Relaxed structures: K4BaU3O12

In K4BaU3O12, one O atom in 24 (next to 2 U) was replaced by N or F. All runs used one cell of 40 atoms, in which the atoms and the lattice relaxed.

K4BaU3O12 (Im-3m), relaxed in PBEsol:
{"group": "Im-3m", "cell": {"a": 8.785}, "sites": [["Ba", "2a", 0, 0, 0], ["K", "8c", 0.25, 0.25, 0.25], ["O", "12d", 0, 0.25, 0.5], ["O", "12e", 0, 0, 0.2827], ["U", "6b", 0, 0, 0.5]]}

K4BaU3O12 (Im-3m), relaxed in r2SCAN:
{"group": "Im-3m", "cell": {"a": 8.825}, "sites": [["Ba", "2a", 0, 0, 0], ["K", "8c", 0.25, 0.25, 0.25], ["O", "12d", 0, 0.25, 0.5], ["O", "12e", 0, 0, 0.2841], ["U", "6b", 0, 0, 0.5]]}

N substituting for O (next to 2 U) in K4BaU3O12 (Im-3m), 1 in 24, spin-polarized, relaxed in PBEsol:
{"group": "P-4m2", "cell": {"a": 8.788, "c": 8.809}, "sites": [["Ba", "2g", 0, 0.5, 0.2494], ["K", "4h", 0.2482, 0.2482, 0], ["K", "4i", 0.2492, 0.2492, 0.5], ["N", "1b", 0.5, 0.5, 0], ["O", "1a", 0, 0, 0], ["O", "1c", 0.5, 0.5, 0.5], ["O", "1d", 0, 0, 0.5], ["O", "2g", 0, 0.5, 0.5331], ["O", "2g", 0, 0.5, 0.9669], ["O", "4j", 0, 0.2172, 0.2498], ["O", "4j", 0, 0.2497, 0.7499], ["O", "4k", 0.2492, 0.5, 0.7508], ["O", "4k", 0.2822, 0.5, 0.2558], ["U", "2e", 0, 0, 0.2501], ["U", "2f", 0.5, 0.5, 0.2527], ["U", "2g", 0, 0.5, 0.7499]]}

N substituting for O (next to 2 U) in K4BaU3O12 (Im-3m), 1 in 24, spin-polarized, relaxed in r2SCAN:
{"group": "P-4m2", "cell": {"a": 8.828, "c": 8.863}, "sites": [["Ba", "2g", 0, 0.5, 0.2493], ["K", "4h", 0.2471, 0.2471, 0], ["K", "4i", 0.2486, 0.2486, 0.5], ["N", "1b", 0.5, 0.5, 0], ["O", "1a", 0, 0, 0], ["O", "1c", 0.5, 0.5, 0.5], ["O", "1d", 0, 0, 0.5], ["O", "2g", 0, 0.5, 0.5345], ["O", "2g", 0, 0.5, 0.9652], ["O", "4j", 0, 0.2159, 0.2498], ["O", "4j", 0, 0.2493, 0.7499], ["O", "4k", 0.249, 0.5, 0.7502], ["O", "4k", 0.2836, 0.5, 0.2558], ["U", "2e", 0, 0, 0.2501], ["U", "2f", 0.5, 0.5, 0.2541], ["U", "2g", 0, 0.5, 0.7497]]}

F substituting for O (next to 2 U) in K4BaU3O12 (Im-3m), 1 in 24, spin-polarized, relaxed in PBEsol:
{"group": "P-4m2", "cell": {"a": 8.785, "c": 8.903}, "sites": [["Ba", "2g", 0, 0.5, 0.2507], ["F", "1b", 0.5, 0.5, 0], ["K", "4h", 0.2408, 0.2408, 0], ["K", "4i", 0.2446, 0.2446, 0.5], ["O", "1a", 0, 0, 0], ["O", "1c", 0.5, 0.5, 0.5], ["O", "1d", 0, 0, 0.5], ["O", "2g", 0, 0.5, 0.5349], ["O", "2g", 0, 0.5, 0.9663], ["O", "4j", 0, 0.2177, 0.2491], ["O", "4j", 0, 0.2504, 0.751], ["O", "4k", 0.2535, 0.5, 0.7504], ["O", "4k", 0.2829, 0.5, 0.2539], ["U", "2e", 0, 0, 0.2503], ["U", "2f", 0.5, 0.5, 0.2603], ["U", "2g", 0, 0.5, 0.7504]]}

F substituting for O (next to 2 U) in K4BaU3O12 (Im-3m), 1 in 24, spin-polarized, relaxed in r2SCAN:
{"group": "P-4m2", "cell": {"a": 8.825, "c": 8.944}, "sites": [["Ba", "2g", 0, 0.5, 0.2513], ["F", "1b", 0.5, 0.5, 0], ["K", "4h", 0.2435, 0.2435, 0], ["K", "4i", 0.246, 0.246, 0.5], ["O", "1a", 0, 0, 0], ["O", "1c", 0.5, 0.5, 0.5], ["O", "1d", 0, 0, 0.5], ["O", "2g", 0, 0.5, 0.537], ["O", "2g", 0, 0.5, 0.9655], ["O", "4j", 0, 0.216, 0.2493], ["O", "4j", 0, 0.2481, 0.7511], ["O", "4k", 0.248, 0.5, 0.7519], ["O", "4k", 0.2836, 0.5, 0.253], ["U", "2e", 0, 0, 0.2501], ["U", "2f", 0.5, 0.5, 0.2605], ["U", "2g", 0, 0.5, 0.7511]]}
